Orthorhombic Ir3RuRh6Ni2Al12 from first principles

Ir3RuRh6Ni2Al12 was derived from Ru2Rh3CoAl6 (Pmmm; itself made from RuAl by substitution) by replacing Co by Ni, then replacing 75% of the Ru by Ir in an ordered pattern.

We optimised the atoms and lattice with plane-wave PBE, keeping the symmetry. For comparison we relaxed it with the machine-learned potential SevenNet-l3i5 and r2SCAN.

Computing times, on virtual CPUs of a shared Intel Xeon (Granite Rapids) server
Method | k-points | One run
PBE | 6×6×6 | 3 min on 4 CPUs
r2SCAN | 6×6×6 | 2.7 min on 6 CPUs
SevenNet-l3i5 | n/a | 1.6 s on 1 CPU
One run is the wall time to compute the 24-atom cell from scratch, at fixed geometry with those k-points, plus any analysis of its bands, orbitals and charges, which differs between methods.

The density of states is a broadened average over interpolated bands, and can be 20% or more from the value at the Fermi level itself. The properties listed below are for a state with no moment on Ni.

Property | Method and value
Formation energy (eV/atom) | PBE gives −0.939, SevenNet-l3i5 gives −0.987, r2SCAN gives −1.021
Volume per atom (Å³) | PBE gives 13.36, SevenNet-l3i5 gives 13.40, r2SCAN gives 13.05
Bulk modulus (GPa) | SevenNet-l3i5 gives 196
Density of states within 0.4 eV of E_F (states/eV per atom) | PBE gives 0.33, r2SCAN gives 0.30

It has no band gap in PBE.

At 0 K, SevenNet-l3i5 finds no imaginary vibration at the zone centre. Its PBE energy of mixing from Ru2Rh3NiAl6 and Ir2Rh3NiAl6 in the Pmmm structure is −9 meV/atom.

Orthorhombic, Fmm2 (No. 42), with a = 6.023 Å, b = 8.431 Å, c = 25.263 Å
Al 8b (1/4, 1/4, 0.5000), 8d (0.250, 0, 0.0803), 8b (1/4, 1/4, 0.1660), 8d (0.252, 0, 0.2511), 8b (1/4, 1/4, 0.3343), 8d (0.253, 0, 0.4184)
Ni 4a (0, 0, 0.0000), 4a (0, 0, 0.4996)
Ir 4a (0, 0, 0.6656), 4a (0, 0, 0.1658), 4a (0, 0, 0.3343)
Ru 4a (0, 0, 0.8343)
Rh 8c (0, 0.250, 0.0817), 8c (0, 0.249, 0.2494), 8c (0, 0.249, 0.4191)